Orthorhombic Ba3Ti2PbO9 from first principles

Ba3Ti2PbO9 was modelled from Ba3Ti2SnO9 (Cmmm; itself made from BaTiO3 by substitution) by replacing Sn by Pb.

We optimised the atoms and lattice with plane-wave PBEsol in GPAW, keeping the symmetry. We then ran the hybrid HSEsol (VASP) on the result. For comparison we relaxed it with the machine-learned potential MACE-MPA-0.

Computing times, on virtual CPUs of a shared server
Method | k-points | One run
PBEsol (GPAW) | 6×6×7 | 5.8 min on 8 CPUs
r2SCAN (VASP) | 6×6×7 | not given
HSEsol (VASP) | 3×3×4 | not given
MACE-MPA-0 | n/a | under 1 s on 1 CPU
One run is the wall time to compute the 15-atom cell from scratch, at fixed geometry with those k-points, plus any analysis of its bands, orbitals and charges, which differs between methods.

A machine-learned potential finds that this structure, once disturbed, distorts and gains at least 22 meV per atom. Spin-orbit coupling is left out of the properties listed below, though the crystal holds Pb. In PBEsol, the conduction edge lies off the points of symmetry and was only roughly located, which at times puts the electron mass 10% or more off.

{"space_group": "Cmmm (No. 65)", "abc_angstrom": [5.752, 17.274, 4.097], "angles": [90, 90, 90], "sites": [["O", "2d", 0, 0, 0.5], ["O", "8p", 0.2643, 0.089, 0], ["O", "4j", 0, 0.329, 0.5], ["O", "4e", 0.25, 0.25, 0], ["Ti", "4i", 0, 0.3304, 0], ["Pb", "2a", 0, 0, 0], ["Ba", "2c", 0, 0.5, 0.5], ["Ba", "4j", 0, 0.1706, 0.5]]}

Ti has 6 O at 1.94 to 2.05 Å; Pb has 6 O at 2.05 to 2.16 Å.

At 0 K, MACE-MPA-0 finds it unstable, with imaginary vibration at the zone centre (down to 306i cm⁻¹).

Property | Method and value
Band gap (eV) | PBEsol gives 1.52, HSEsol gives 2.73
Formation energy (eV/atom) | PBEsol gives −2.695, MACE-MPA-0 gives −2.732
Volume per atom (Å³) | PBEsol gives 13.57, MACE-MPA-0 gives 14.16
Harmonic-mean electron mass (m_e) | PBEsol gives 0.489
Harmonic-mean hole mass (m_e) | PBEsol gives 1.27

In PBEsol the gap is indirect; the valence edge is mainly O p; the conduction edge is mainly Pb s, Ti d and O p. Local-orbital RPBE in the program SIESTA disagrees on the band gap, giving 0.60 eV.